In2MnFeO6 (P-6m2)

The starting structure is that of InFeO3 (P6_3/mmc), with 1/2 of the Fe replaced by Mn in one ordered arrangement.

PBE: plane-wave DFT, gave the structure
MACE-MPA-0: machine-learned potential, relaxed for itself
r2SCAN: meta-GGA DFT, at the PBE geometry

Computing times, on virtual CPUs of a shared Intel Xeon (Granite Rapids) server
Method | k-points | One run
PBE | 10×10×3 | 58 s on 4 CPUs
r2SCAN | 10×10×3 | 3.7 min on 1 CPU
HSE06 | 6×6×2 | 2.9 min on 4 CPUs
MACE-MPA-0 | n/a | under 1 s on 1 CPU
One run is the wall time to compute the 10-atom cell from scratch, at fixed geometry with those k-points, plus any analysis of its bands, orbitals and charges, which differs between methods.

The density of states is a broadened average over interpolated bands, and can be 20% or more from the value at the Fermi level itself. PBE often misses the gap of magnetic compounds like this one. The formation energy's elemental references include antiferromagnetic fcc Mn. Bulk In2MnFeO6 was computed with parallel spins. At its relaxed geometry under PBE, the lower of two antiparallel starts ends about 130 meV per magnetic atom lower, so the moment, gap and stability given are not the ground state's.

{"space_group": "P-6m2 (No. 187)", "abc_angstrom": [3.389, 3.389, 12.184], "angles": [90, 90, 120], "sites": [["O", "1f", 0.6667, 0.3333, 0.5], ["O", "1e", 0.6667, 0.3333, 0], ["O", "2h", 0.3333, 0.6667, 0.1699], ["O", "2g", 0, 0, 0.3426], ["Mn", "1b", 0, 0, 0.5], ["Fe", "1c", 0.3333, 0.6667, 0], ["In", "2i", 0.6667, 0.3333, 0.2526]]}

At 0 K, MACE-MPA-0 finds no imaginary vibration in a supercell of 40 atoms.

Property | Method and value
Formation energy (eV/atom) | PBE gives −1.477
Bulk modulus (GPa) | MACE-MPA-0 gives 149
Density of states within 0.4 eV of E_F (states/eV per atom) | PBE gives 0.20, r2SCAN gives 0.08